Tetragonal Cr4FeCoB4 from first principles

Cr4FeCoB4 was derived from Mo4FeCoB4 (P4/m; itself made from Mo2FeB2 by substitution) by replacing Mo by Cr.

How was it computed?
Structure relaxed by PBE in the program Quantum ESPRESSO. Relaxed separately: the machine-learned potential SevenNet-l3i5.

Computing times, on virtual CPUs of a shared server
Method | k-points | One run
PBE (Quantum ESPRESSO) | 5×5×9 | 2.5 min on 8 CPUs
SevenNet-l3i5 | n/a | 1.9 s on 1 CPU
One run is the wall time to compute the 10-atom cell from scratch, at fixed geometry with those k-points, plus any analysis of its bands, orbitals and charges, which differs between methods.

The density of states is a broadened average over interpolated bands, and can be 20% or more from the value at the Fermi level itself. The spins were started parallel, and another order may lie lower.

Where are the atoms?
The crystal is tetragonal (P4/m). Its primitive cell in fractional coordinates:
a, b, c = 5.427, 5.427, 2.975 Å; α, β, γ = 90°, 90°, 90°
B 0.1193 0.614 0
B 0.8807 0.386 0
B 0.614 0.8807 0
B 0.386 0.1193 0
Fe 0 0 0
Co 0.5 0.5 0
Cr 0.6754 0.1733 0.5
Cr 0.3246 0.8267 0.5
Cr 0.1733 0.3246 0.5
Cr 0.8267 0.6754 0.5

What does the calculation predict?
Formation energy (eV/atom): PBE gives −0.401, SevenNet-l3i5 gives −0.456
Spin moment per atom (μB): PBE gives 0.23
Volume per atom (Å³): PBE gives 8.76, SevenNet-l3i5 gives 8.89
Bulk modulus (GPa): SevenNet-l3i5 gives 306
Density of states within 0.4 eV of E_F (states/eV per atom): PBE gives 0.88

It has no band gap in PBE, and the states at the Fermi level are mainly Cr d and Co d. Local-orbital PBEsol in the program CP2K has no result, as it didn't converge within the allowed steps.

What is known of its stability?
At 0 K, SevenNet-l3i5 finds no imaginary vibration in a supercell of 80 atoms.